Computed properties of NaLaPd10 (P6/mmm)

NaLaPd10 was modelled from NaYPd10 (P6/mmm; itself made from CaPt5 by substitution) by replacing Y by La.

The geometry is from PBEsol (VASP, 500 eV cutoff) under symmetry constraints. Values from the machine-learned potential SevenNet-l3i5 follow a separate relaxation.

Computing times, on virtual CPUs of a shared server
Method | k-points | One run
PBEsol (VASP) | 7×7×4 | 1.9 min on 6 CPUs
SevenNet-l3i5 | n/a | under 1 s on 1 CPU
One run is the wall time to compute the 12-atom cell from scratch, at fixed geometry with those k-points, plus any analysis of its bands, orbitals and charges, which differs between methods.

The density of states is a broadened average over interpolated bands, and can be 20% or more from the value at the Fermi level itself.

Property | PBEsol | SevenNet-l3i5
Formation energy (eV/atom) | −0.246 | −0.294
Volume per atom (Å³) | 17.58 | 18.70
Density of states within 0.4 eV of E_F (states/eV per atom) | 0.84 | n/a

It has no band gap in PBEsol, and the states at the Fermi level are mainly Pd d.

At 0 K, SevenNet-l3i5 finds it unstable, with imaginary vibration in a supercell of 48 atoms (down to 30i cm⁻¹).

The crystal is hexagonal (P6/mmm). Its primitive cell in JSON:
{"lattice_angstrom": [[0.0, 2.6389, -4.5707], [0.0, 2.6389, 4.5707], [8.7462, 0.0, 0.0]], "species": ["Na", "La", "Pd", "Pd", "Pd", "Pd", "Pd", "Pd", "Pd", "Pd", "Pd", "Pd"], "fractional": [[0.0, 0.0, 0.5], [0.0, 0.0, 0.0], [0.3333, 0.6667, 0.0], [0.6667, 0.3333, 0.0], [0.5, 0.0, 0.2509], [0.5, 0.5, 0.2509], [0.0, 0.5, 0.2509], [0.3333, 0.6667, 0.5], [0.6667, 0.3333, 0.5], [0.5, 0.0, 0.7491], [0.5, 0.5, 0.7491], [0.0, 0.5, 0.7491]]}